Relaxed structures: Si3H

Sheets with different numbers of (0001) layers were taken from layered Si3H, stacked as in the bulk. Each sheet stands free in vacuum, and its atoms and in-plane lattice relaxed.

Si3H (P-3m1), relaxed in rev-vdW-DF2 (VASP):
{"group": "P-3m1", "cell": {"a": 3.853, "c": 11.262}, "sites": [["H", "2d", "1/3", "2/3", 0.0521], ["Si", "2d", "1/3", "2/3", 0.1857], ["Si", "2d", "1/3", "2/3", 0.5355], ["Si", "2d", "1/3", "2/3", 0.7463]]}

Si3H (P-3m1), relaxed in LDA (SIESTA):
{"group": "P-3m1", "cell": {"a": 3.834, "c": 10.926}, "sites": [["H", "2d", "1/3", "2/3", 0.0386], ["Si", "2d", "1/3", "2/3", 0.1782], ["Si", "2d", "1/3", "2/3", 0.5363], ["Si", "2d", "1/3", "2/3", 0.7524]]}

A sheet of Si3H (P-3m1), 1 layer, relaxed in rev-vdW-DF2 (VASP):
8
Lattice="3.8478 0 0 -1.9239 3.3323 0 0 0 23.0885" pbc="T T F"
H 0 2.222 6.492
Si 0 2.222 7.999
Si 1.924 1.111 8.77
Si 1.924 1.111 11.144
Si 0 2.222 11.945
Si 0 2.222 14.319
Si 1.924 1.111 15.09
H 1.924 1.111 16.597

A sheet of Si3H (P-3m1), 1 layer, relaxed in LDA (SIESTA):
8
Lattice="3.8299 0 0 -1.9149 3.3167 0 0 0 23.0885" pbc="T T F"
H 0 2.211 6.5
Si 0 2.211 8.025
Si 1.915 1.106 8.786
Si 1.915 1.106 11.147
Si 0 2.211 11.942
Si 0 2.211 14.302
Si 1.915 1.106 15.064
H 1.915 1.106 16.589

A sheet of Si3H (P-3m1), 2 layers, relaxed in rev-vdW-DF2 (VASP):
16
Lattice="3.8493 0 0 -1.9246 3.3335 0 0 0 34.3507" pbc="T T F"
H 0 2.222 6.427
Si 0 2.222 7.934
Si 1.925 1.111 8.705
Si 1.925 1.111 11.079
Si 0 2.222 11.881
Si 0 2.222 14.257
Si 1.925 1.111 15.026
H 1.925 1.111 16.531
H 0 2.222 17.819
Si 0 2.222 19.325
Si 1.925 1.111 20.094
Si 1.925 1.111 22.47
Si 0 2.222 23.271
Si 0 2.222 25.646
Si 1.925 1.111 26.417
H 1.925 1.111 27.924

A sheet of Si3H (P-3m1), 2 layers, relaxed in LDA (SIESTA):
16
Lattice="3.8317 0 0 -1.9158 3.3183 0 0 0 34.3507" pbc="T T F"
H 0 2.212 6.66
Si 0 2.212 8.184
Si 1.916 1.106 8.945
Si 1.916 1.106 11.306
Si 0 2.212 12.1
Si 0 2.212 14.461
Si 1.916 1.106 15.221
H 1.916 1.106 16.746
H 0 2.212 17.605
Si 0 2.212 19.13
Si 1.916 1.106 19.889
Si 1.916 1.106 22.251
Si 0 2.212 23.044
Si 0 2.212 25.406
Si 1.916 1.106 26.166
H 1.916 1.106 27.691
